Computed properties of Sr4Po3S (Pm-3m)

This crystal was modelled from SrPo (Fm-3m) by replacing 25% of the Po by S in an ordered pattern.

The geometry is from r2SCAN (600 eV cutoff) under symmetry constraints. Single-point runs followed with the hybrid RS-DDH. Values from the hybrid HSE06 and PBEsol follow a separate relaxation.

Computing times, on virtual CPUs of a shared AMD EPYC server
Method | k-points | One run
r2SCAN | 4×4×4 | 38 s on 1 CPU
PBEsol | 4×4×4 | 22 s on 1 CPU
RS-DDH | 2×2×2 | 72 s on 1 CPU
HSE06 | 3×3×3 | 57 s on 2 CPUs
One run is the wall time to compute the 8-atom cell from scratch, at fixed geometry with those k-points, plus any analysis of its bands, orbitals and charges, which differs between methods. One run of RS-DDH leaves out the run for its permittivity. Semilocal runs correct the energies, forces and stresses of HSE06 for a coarse k-mesh, and a single run's time leaves them out.

The formation energy's elemental references include the S8 molecule. Spin-orbit coupling splits the 6p bands of Po by 2 eV or more, so the gaps, masses and densities of states of a method without it are rough. RS-DDH is a range-separated dielectric-dependent hybrid on PBE, with a quarter of exact exchange within the Thomas-Fermi range and a share 1/ε∞ beyond it. By the cell's electronic permittivity in r2SCAN, 1/ε∞ is 17.7%. The HSE06 k-mesh is coarse, which can put its gap about 0.05 eV off.

Band gap (eV): r2SCAN gives 2.15, HSE06 gives 2.45, PBEsol gives 1.56, RS-DDH gives 2.73
Formation energy (eV/atom): r2SCAN gives −1.853, HSE06 gives −1.769, PBEsol gives −1.563
Volume per atom (Å³): r2SCAN gives 37.39, HSE06 gives 37.23, PBEsol gives 35.89
Bulk modulus (GPa): r2SCAN gives 34, HSE06 gives 34, PBEsol gives 35
Harmonic-mean electron mass (m_e): r2SCAN gives 0.356, HSE06 gives 0.342, PBEsol gives 0.329
Harmonic-mean hole mass (m_e): r2SCAN gives 0.33, HSE06 gives 0.30, PBEsol gives 0.27
Long-wavelength refractive index: r2SCAN gives 2.38, PBEsol gives 2.57

In r2SCAN the gap is direct in this ordered cell; the valence edge is mainly Po p; the conduction edge is mainly Sr d.

At 0 K, r2SCAN finds it unstable, with imaginary vibration at the zone centre (down to 47i cm⁻¹).

The crystal is cubic (Pm-3m). Its primitive cell in POSCAR format:
Sr4Po3S
1.0
0 -6.6879 0
-6.6879 0 0
0 0 -6.6879
Sr S Po
4 1 3
Direct
0.5 0.5 0.5
0.5 0 0
0 0.5 0
0 0 0.5
0 0 0
0 0.5 0.5
0.5 0 0.5
0.5 0.5 0